Relaxed structures: MgZn3O4

In MgZn3O4, one O atom in 16 (next to 4 Zn) was replaced by N, F or P. All runs used one cell of 32 atoms, in which the atoms and the lattice relaxed.

N substituting for O (next to 4 Zn) in MgZn3O4 (P-4m2), 1 in 16, spin-polarized, relaxed in PBEsol:
32
Lattice="4.534 0 -4.534 -4.5458 0 -4.5458 4.5399 9.1441 0.0059" pbc="T T T"
O 1.121 3.425 -7.931
O 3.395 5.741 -7.94
Zn -0.006 2.272 -6.807
Zn 2.267 4.58 -6.812
Zn 4.565 6.856 -6.77
O 1.128 1.122 -5.673
O -1.13 3.425 -5.68
O 3.385 3.425 -5.667
O 1.128 5.714 -5.673
N 5.668 5.715 -5.668
O 3.384 8.016 -5.669
Zn 4.568 4.573 -4.568
Zn 6.77 6.856 -4.565
Zn -2.273 2.291 -4.54
Zn 2.261 2.272 -4.54
Zn -0.011 4.58 -4.534
Zn 2.266 6.853 -4.535
Mg 4.531 9.138 -4.531
O -1.139 1.14 -3.406
O 3.401 1.135 -3.401
O 1.134 3.425 -3.416
O 3.401 5.684 -3.401
O 1.132 8.016 -3.417
O 5.669 8.016 -3.384
Mg 2.264 0.007 -2.264
Zn -0.006 2.291 -2.273
Zn 4.535 6.853 -2.266
Mg 2.27 9.138 -2.27
Zn 2.233 4.573 -2.233
O 1.134 1.153 -1.134
O 3.417 8.016 -1.132
Mg 0.004 0.007 -0.004

F substituting for O (next to 4 Zn) in MgZn3O4 (P-4m2), 1 in 16, relaxed in PBEsol:
32
Lattice="4.6001 0 -4.6001 -4.5974 0 -4.5974 4.5987 9.0917 -0.0013" pbc="T T T"
O 1.159 3.401 -8.042
O 3.451 5.666 -8.049
Zn 4.507 6.922 -6.993
Zn 0.014 2.247 -6.886
Zn 2.29 4.544 -6.887
O 3.444 3.401 -5.756
F 5.75 5.697 -5.75
O 1.151 1.105 -5.749
O -1.141 3.401 -5.742
O 1.151 5.688 -5.749
O 3.446 7.973 -5.75
Mg -0.003 0.003 -4.595
Zn 2.289 2.247 -4.611
Zn -2.292 2.268 -4.592
Zn 0.013 4.544 -4.61
Zn 2.29 6.821 -4.61
Zn 4.501 4.431 -4.501
Zn 6.993 6.922 -4.507
O 3.45 1.125 -3.45
O 1.144 3.401 -3.456
O 3.45 5.705 -3.45
O 1.151 7.973 -3.454
O -1.149 1.12 -3.449
O 5.75 7.973 -3.446
Zn 2.399 4.431 -2.399
Mg -2.295 0.003 -2.303
Mg 2.29 0.032 -2.29
Zn -0.006 2.268 -2.306
Zn 4.61 6.821 -2.29
O 1.15 1.144 -1.15
O 3.454 7.973 -1.151
Mg 0.01 0.032 -0.01

P substituting for O (next to 4 Zn) in MgZn3O4 (P-4m2), 1 in 16, spin-polarized, relaxed in PBEsol:
32
Lattice="4.5859 0 -4.5859 -4.6065 0 -4.6065 4.5962 9.2365 0.0103" pbc="T T T"
O 1.138 3.394 -7.955
O 3.429 5.799 -8.036
Zn 4.474 7.133 -6.991
Zn 0.027 2.203 -6.852
Zn 2.283 4.633 -6.89
O 1.136 1.026 -5.743
O -1.077 3.394 -5.741
O 3.349 3.394 -5.744
O 1.136 5.771 -5.743
P 5.732 5.783 -5.732
O 3.345 8.166 -5.732
Zn 2.245 2.203 -4.634
Zn -2.279 2.335 -4.572
Zn -0.011 4.633 -4.596
Zn 2.28 6.916 -4.599
Mg 4.564 9.199 -4.564
Zn 4.485 4.398 -4.485
Zn 6.991 7.133 -4.474
O 1.135 3.394 -3.53
O 1.147 8.166 -3.534
O -1.157 1.145 -3.45
O 3.439 1.154 -3.439
O 3.439 5.742 -3.439
O 5.732 8.166 -3.345
Zn 2.394 4.398 -2.394
Mg 2.256 0.106 -2.256
Zn -0.034 2.335 -2.327
Zn 4.599 6.916 -2.28
Mg 2.315 9.199 -2.315
O 1.146 1.277 -1.146
O 3.534 8.166 -1.147
Mg 0.037 0.106 -0.037
